In2GaSc2Sb5 (Imm2)

In2GaSc2Sb5 was derived from In2GaAl2Sb5 (Imm2; itself made from AlSb by substitution) by replacing Al by Sc.

How was it computed?
VASP relaxed the cell in PBE, with PBE PAW potentials (Sc_sv, Ga_d, In_d, Sb), a 520 eV cutoff, Gaussian smearing of 0.1 eV. A copy was also relaxed with the machine-learned potential MACE-MPA-0.

Computing times, on virtual CPUs of a shared server
Method | k-points | One run
PBE (VASP) | 7×7×7 | 4.3 min on 6 CPUs
MACE-MPA-0 | n/a | under 1 s on 1 CPU
One run is the wall time to compute the 10-atom cell from scratch, at fixed geometry with those k-points, plus any analysis of its bands, orbitals and charges, which differs between methods.

In PBE, the conduction edge lies off the points of symmetry and was only roughly located, which at times puts the electron mass 10% or more off. In PBE, the valence edge lies off the points of symmetry and was only roughly located, which at times puts the hole mass 10% or more off.

What does the calculation predict?
Property | PBE | MACE-MPA-0
Band gap (eV) | 0.50 | n/a
Formation energy (eV/atom) | −0.213 | −0.185
Volume per atom (Å³) | 35.25 | 34.80
Harmonic-mean electron mass (m_e) | 0.507 | n/a
Harmonic-mean hole mass (m_e) | 0.43 | n/a

In PBE the gap is indirect; the conduction edge is mainly Sc d.

What is known of its stability?
At 0 K, MACE-MPA-0 finds a vibration that is very soft or unstable.

Where are the atoms?
The crystal is orthorhombic (Imm2). Its primitive cell in extended XYZ format, in Å:
10
Lattice="0 4.5988 0 0 0 -6.632 -11.5561 -2.2994 -3.316" pbc="T T T"
Sc -2.242 2.299 -3.329
Sc -9.314 0 -6.645
Ga 0 0 -0.024
In -6.973 2.299 -3.281
In -4.583 0 -6.597
Sb -6.961 0 -4.997
Sb -4.595 2.299 -1.681
Sb -2.165 0 -5.027
Sb 0 2.299 -1.527
Sb -9.391 2.299 -8.343

Sc has 4 Sb at 2.86 to 2.88 Å; In has 4 Sb at 2.87 to 2.88 Å; Ga has 4 Sb at 2.71 to 2.75 Å.